Crystal record: RbK2YI6 (R-3)

RbK2YI6 was derived from Rb3ScBr6 (R-3) by replacing Sc by Y, then replacing Br by I, then replacing 66.7% of the Rb by K in an ordered pattern.

We optimised the atoms and lattice with plane-wave HSE06 in our DFT code, keeping the symmetry. For comparison we relaxed it with r2SCAN (our DFT code), the machine-learned potential PET-OMat-S and rMS-RPBEl (VASP).

Computing times, on virtual CPUs of a shared AMD EPYC server
Method | k-points | One run
HSE06 (our DFT code) | 3×3×3 | 76 s on 2 CPUs
r2SCAN (our DFT code) | 3×3×3 | 46 s on 1 CPU
rMS-RPBEl (VASP) | 3×3×3 | not given
TPSSh (VASP) | 2×2×2 | not given
PET-OMat-S | n/a | under 1 s on 1 CPU
One run is the wall time to compute the 10-atom cell from scratch, at fixed geometry with those k-points, plus any analysis of its bands, orbitals and charges, which differs between methods. Semilocal runs correct the energies, forces and stresses of TPSSh (VASP) for a coarse k-mesh, and a single run's time leaves them out.

Spin-orbit coupling is left out of the properties listed below, though the crystal holds I. The formation energy's elemental references include the I2 molecule. rMS-RPBEl is a regularised meta-GGA “made simple”, meant for molecules on metals. rMS-RPBEl typically makes a semiconductor's gap 0.8 eV too narrow.

data_RbK2YI6
_symmetry_space_group_name_H-M 'R-3'
_symmetry_Int_Tables_number 148
_cell_length_a 9.02
_cell_length_b 9.02
_cell_length_c 21.596
_cell_angle_alpha 90
_cell_angle_beta 90
_cell_angle_gamma 120
loop_
_atom_site_label
_atom_site_fract_x
_atom_site_fract_y
_atom_site_fract_z
Y1 0 0 0.5
I1 0.051 0.4031 0.2486
Rb1 0 0 0
K1 0 0 0.2931

Rb has 6 I at 3.68 Å; K has 6 I at 3.56 to 3.66 Å; Y has 6 I at 3.04 Å.

Property | Method and value
Band gap (eV) | HSE06 gives 4.61, r2SCAN gives 3.94, rMS-RPBEl gives 3.97
Formation energy (eV/atom) | HSE06 gives −1.714, r2SCAN gives −1.824, PET-OMat-S gives −1.596, rMS-RPBEl gives −1.547
Volume per atom (Å³) | HSE06 gives 50.72, r2SCAN gives 49.96, PET-OMat-S gives 51.60, rMS-RPBEl gives 56.28
Bulk modulus (GPa) | PET-OMat-S gives 10
Harmonic-mean hole mass (m_e) | r2SCAN gives 1.03
Shear modulus (GPa) | PET-OMat-S gives 5
Debye temperature from elasticity (K) | PET-OMat-S gives 110

In HSE06 the gap is direct.

At 0 K, HSE06 finds no imaginary vibration at the zone centre, though PET-OMat-S finds a vibration that is very soft or unstable.